Relaxed structures: YAuO2

One point defect at a time was put into YAuO2: O vacancy; Y vacancy; O interstitial. The perfect cell has 32 atoms. Its lattice was held, and the atoms relaxed.

A neutral O vacancy in YAuO2 (P63/mmc), 32-atom cell, relaxed in r2SCAN (VASP):
{"group": "P3m1", "cell": {"a": 7.11, "c": 12.069}, "sites": [["Au", "1a", 0, 0, 0.1855], ["Au", "1c", "2/3", "1/3", 0.7493], ["Au", "3d", 0.0067, 0.5034, 0.2515], ["Au", "3d", 0.1617, 0.3235, 0.7548], ["O", "1a", 0, 0, 0.4161], ["O", "1c", "2/3", "1/3", 0.582], ["O", "1c", "2/3", "1/3", 0.9198], ["O", "3d", 0.0026, 0.5013, 0.0833], ["O", "3d", 0.0078, 0.5039, 0.4186], ["O", "3d", 0.161, 0.322, 0.9239], ["O", "3d", 0.1648, 0.3297, 0.5874], ["Y", "1b", "1/3", "2/3", 0.5111], ["Y", "1b", "1/3", "2/3", 0.9994], ["Y", "3d", 0.3269, 0.1634, 0.4954], ["Y", "3d", 0.3402, 0.1701, 0.0034]]}

A neutral O vacancy in YAuO2 (P63/mmc), 32-atom cell, relaxed in PBEsol (Quantum ESPRESSO):
{"group": "P3m1", "cell": {"a": 7.067, "c": 11.983}, "sites": [["Au", "1a", 0, 0, 0.1926], ["Au", "1c", "2/3", "1/3", 0.7514], ["Au", "3d", 0.0152, 0.5076, 0.2505], ["Au", "3d", 0.1571, 0.3141, 0.7545], ["O", "1a", 0, 0, 0.4132], ["O", "1c", "2/3", "1/3", 0.5826], ["O", "1c", "2/3", "1/3", 0.9232], ["O", "3d", 0.0104, 0.5052, 0.4184], ["O", "3d", 0.0122, 0.5061, 0.082], ["O", "3d", 0.1571, 0.3141, 0.9237], ["O", "3d", 0.1632, 0.3263, 0.5866], ["Y", "1b", "1/3", "2/3", 0.5145], ["Y", "1b", "1/3", "2/3", 0.9871], ["Y", "3d", 0.3273, 0.1637, 0.4936], ["Y", "3d", 0.3393, 0.1697, 0.0084]]}

A neutral Y vacancy in YAuO2 (P63/mmc), 32-atom cell, spin-polarized, relaxed in r2SCAN (VASP):
{"group": "P-3m1", "cell": {"a": 7.11, "c": 12.069}, "sites": [["Au", "2d", "1/3", "2/3", 0.7477], ["Au", "6i", 0.1734, 0.3468, 0.2525], ["O", "2d", "1/3", "2/3", 0.58], ["O", "2d", "1/3", "2/3", 0.9134], ["O", "6i", 0.1659, 0.3319, 0.4187], ["O", "6i", 0.1852, 0.3705, 0.0925], ["Y", "1b", 0, 0, 0.5], ["Y", "3e", 0, 0.5, 0], ["Y", "3f", 0, 0.5, 0.5]]}

A neutral Y vacancy in YAuO2 (P63/mmc), 32-atom cell, spin-polarized, relaxed in PBEsol (Quantum ESPRESSO):
{"group": "P-3m1", "cell": {"a": 7.067, "c": 11.983}, "sites": [["Au", "2d", "1/3", "2/3", 0.7475], ["Au", "6i", 0.1788, 0.3577, 0.2526], ["O", "2d", "1/3", "2/3", 0.58], ["O", "2d", "1/3", "2/3", 0.913], ["O", "6i", 0.1662, 0.3325, 0.4193], ["O", "6i", 0.1851, 0.3702, 0.0914], ["Y", "1b", 0, 0, 0.5], ["Y", "3e", 0, 0.5, 0], ["Y", "3f", 0, 0.5, 0.5]]}

A neutral O interstitial in YAuO2 (P63/mmc), 32-atom cell, relaxed in r2SCAN (VASP):
{"group": "Amm2", "cell": {"a": 12.069, "b": 7.11, "c": 12.315}, "sites": [["Au", "2a", 0, 0, 0.1854], ["Au", "2a", 0, 0, 0.6599], ["Au", "2b", 0.5, 0, 0.3273], ["Au", "2b", 0.5, 0, 0.8412], ["Au", "4d", 0, 0.2042, 0.4081], ["Au", "4e", 0.5, 0.2296, 0.0746], ["O", "2a", 0, 0, 0.9583], ["O", "4c", 0.1666, 0, 0.1721], ["O", "4c", 0.17, 0, 0.6616], ["O", "4c", 0.3294, 0, 0.8385], ["O", "4c", 0.3355, 0, 0.3279], ["O", "8f", 0.1666, 0.2266, 0.4094], ["O", "8f", 0.3306, 0.2335, 0.0756], ["Y", "4c", 0.215, 0, 0.9946], ["Y", "4c", 0.2657, 0, 0.4974], ["Y", "8f", 0.2574, 0.2499, 0.2453]]}

A neutral O interstitial in YAuO2 (P63/mmc), 32-atom cell, relaxed in PBEsol (Quantum ESPRESSO):
{"group": "Amm2", "cell": {"a": 11.983, "b": 7.067, "c": 12.24}, "sites": [["Au", "2a", 0, 0, 0.3412], ["Au", "2a", 0, 0, 0.8127], ["Au", "2b", 0.5, 0, 0.1564], ["Au", "2b", 0.5, 0, 0.6728], ["Au", "4d", 0, 0.2038, 0.5935], ["Au", "4e", 0.5, 0.2256, 0.9268], ["O", "2a", 0, 0, 0.0371], ["O", "4c", 0.1669, 0, 0.8268], ["O", "4c", 0.1704, 0, 0.3388], ["O", "4c", 0.3292, 0, 0.1603], ["O", "4c", 0.3353, 0, 0.6722], ["O", "8f", 0.1672, 0.2264, 0.5913], ["O", "8f", 0.3303, 0.2319, 0.925], ["Y", "4c", 0.2131, 0, 0.0051], ["Y", "4c", 0.2665, 0, 0.5027], ["Y", "8f", 0.2585, 0.2496, 0.2548]]}
